Cubic NbFeP from first principles

NbFeP was modelled from NbFeSb (F-43m) by replacing Sb by P.

r2SCAN: meta-GGA DFT (VASP), gave the structure
HSE06: hybrid DFT (VASP), at the r2SCAN geometry
PBEsol: plane-wave DFT (VASP), relaxed for itself
PET-OMat-S: machine-learned potential, relaxed for itself

Computing times, on virtual CPUs of a shared Intel Xeon server
Method | k-points | One run
r2SCAN (VASP) | 8×8×8 | not given
r2SCAN (GPAW) | 8×8×8 | 66 s on 2 CPUs
PBEsol (VASP) | 8×8×8 | not given
r2SCAN+rVV10 (VASP) | 8×8×8 | not given
HSE06 (VASP) | 5×5×5 | not given
PET-OMat-S | n/a | under 1 s on 1 CPU
One run is the wall time to compute the 3-atom cell from scratch, at fixed geometry with those k-points, plus any analysis of its bands, orbitals and charges, which differs between methods.

The properties listed below are for a state with no moment on Fe. The formation energy's elemental references include orthorhombic P.

data_NbFeP
_symmetry_space_group_name_H-M 'F-43m'
_symmetry_Int_Tables_number 216
_cell_length_a 5.527
_cell_length_b 5.527
_cell_length_c 5.527
_cell_angle_alpha 90
_cell_angle_beta 90
_cell_angle_gamma 90
loop_
_atom_site_label
_atom_site_fract_x
_atom_site_fract_y
_atom_site_fract_z
Fe1 0.25 0.25 0.25
Nb1 0 0 0
P1 0 0 0.5

At 0 K, PBEsol finds no imaginary vibration at the zone centre.

Property | r2SCAN | HSE06 | PBEsol | PET-OMat-S
Band gap (eV) | 0.72 | 1.31 | 0.47 | n/a
Formation energy (eV/atom) | −0.635 | n/a | −0.797 | −0.669
Volume per atom (Å³) | 14.07 | n/a | 13.86 | 14.43
Bulk modulus (GPa) | 224 | n/a | 230 | 194
Harmonic-mean electron mass (m_e) | 0.292 | n/a | 0.274 | n/a
Harmonic-mean hole mass (m_e) | 0.87 | n/a | 0.88 | n/a
Shear modulus (GPa) | 116 | n/a | 114 | 101
Debye temperature from elasticity (K) | 557 | n/a | 550 | 521
Highest TO phonon at Γ (cm⁻¹) | n/a | n/a | 327 | 313

In r2SCAN the gap is indirect; the valence edge is mainly Fe d; the conduction edge is mainly Nb d.